Relaxed structures: NiCu2Al

In NiCu2Al, every Ni atom was replaced by Mo or Ru. Each began in the structure of NiCu2Al, and the atoms and the lattice relaxed within its symmetry.

NiCu2Al (F-43m), relaxed in PBE (GPAW):
{"group": "F-43m", "cell": {"a": 5.794}, "sites": [["Al", "4a", 0, 0, 0], ["Cu", "4b", 0, 0, 0.5], ["Cu", "4d", 0.25, 0.25, 0.75], ["Ni", "4c", 0.25, 0.25, 0.25]]}

NiCu2Al (F-43m), relaxed in RPBE (VASP):
{"group": "F-43m", "cell": {"a": 5.844}, "sites": [["Al", "4a", 0, 0, 0], ["Cu", "4b", 0, 0, 0.5], ["Cu", "4d", 0.25, 0.25, 0.75], ["Ni", "4c", 0.25, 0.25, 0.25]]}

NiCu2Al (F-43m), relaxed in LAK (VASP):
{"group": "F-43m", "cell": {"a": 5.797}, "sites": [["Al", "4a", 0, 0, 0], ["Cu", "4b", 0, 0, 0.5], ["Cu", "4d", 0.25, 0.25, 0.75], ["Ni", "4c", 0.25, 0.25, 0.25]]}

NiCu2Al (F-43m), relaxed in revPBE (SIESTA):
{"group": "F-43m", "cell": {"a": 5.833}, "sites": [["Al", "4a", 0, 0, 0], ["Cu", "4b", 0, 0, 0.5], ["Cu", "4d", 0.25, 0.25, 0.75], ["Ni", "4c", 0.25, 0.25, 0.25]]}

MoCu2Al (F-43m), spin-polarized, relaxed in RPBE (VASP):
{"group": "F-43m", "cell": {"a": 6.104}, "sites": [["Al", "4a", 0, 0, 0], ["Cu", "4b", 0, 0, 0.5], ["Cu", "4d", 0.25, 0.25, 0.75], ["Mo", "4c", 0.25, 0.25, 0.25]]}

MoCu2Al (F-43m), spin-polarized, relaxed in LAK (VASP) (doubtful):
{"group": "F-43m", "cell": {"a": 6.097}, "sites": [["Al", "4a", 0, 0, 0], ["Cu", "4b", 0, 0, 0.5], ["Cu", "4d", 0.25, 0.25, 0.75], ["Mo", "4c", 0.25, 0.25, 0.25]]}

RuCu2Al (F-43m), relaxed in RPBE (VASP):
{"group": "F-43m", "cell": {"a": 5.968}, "sites": [["Al", "4a", 0, 0, 0], ["Cu", "4b", 0, 0, 0.5], ["Cu", "4d", 0.25, 0.25, 0.75], ["Ru", "4c", 0.25, 0.25, 0.25]]}

RuCu2Al (F-43m), relaxed in LAK (VASP):
{"group": "F-43m", "cell": {"a": 5.938}, "sites": [["Al", "4a", 0, 0, 0], ["Cu", "4b", 0, 0, 0.5], ["Cu", "4d", 0.25, 0.25, 0.75], ["Ru", "4c", 0.25, 0.25, 0.25]]}

RuCu2Al (F-43m), relaxed in revPBE (SIESTA):
{"group": "F-43m", "cell": {"a": 5.957}, "sites": [["Al", "4a", 0, 0, 0], ["Cu", "4b", 0, 0, 0.5], ["Cu", "4d", 0.25, 0.25, 0.75], ["Ru", "4c", 0.25, 0.25, 0.25]]}

MoCu2Al (F-43m), held on the lattice of NiCu2Al, spin-polarized, relaxed in PBE (GPAW):
{"group": "F-43m", "cell": {"a": 5.794}, "sites": [["Al", "4a", 0, 0, 0], ["Cu", "4b", 0, 0, 0.5], ["Cu", "4d", 0.25, 0.25, 0.75], ["Mo", "4c", 0.25, 0.25, 0.25]]}

MoCu2Al (F-43m), held on the lattice of NiCu2Al, spin-polarized, relaxed in RPBE (VASP):
{"group": "F-43m", "cell": {"a": 5.844}, "sites": [["Al", "4a", 0, 0, 0], ["Cu", "4b", 0, 0, 0.5], ["Cu", "4d", 0.25, 0.25, 0.75], ["Mo", "4c", 0.25, 0.25, 0.25]]}

MoCu2Al (F-43m), held on the lattice of NiCu2Al, spin-polarized, relaxed in LAK (VASP) (doubtful):
{"group": "F-43m", "cell": {"a": 5.797}, "sites": [["Al", "4a", 0, 0, 0], ["Cu", "4b", 0, 0, 0.5], ["Cu", "4d", 0.25, 0.25, 0.75], ["Mo", "4c", 0.25, 0.25, 0.25]]}
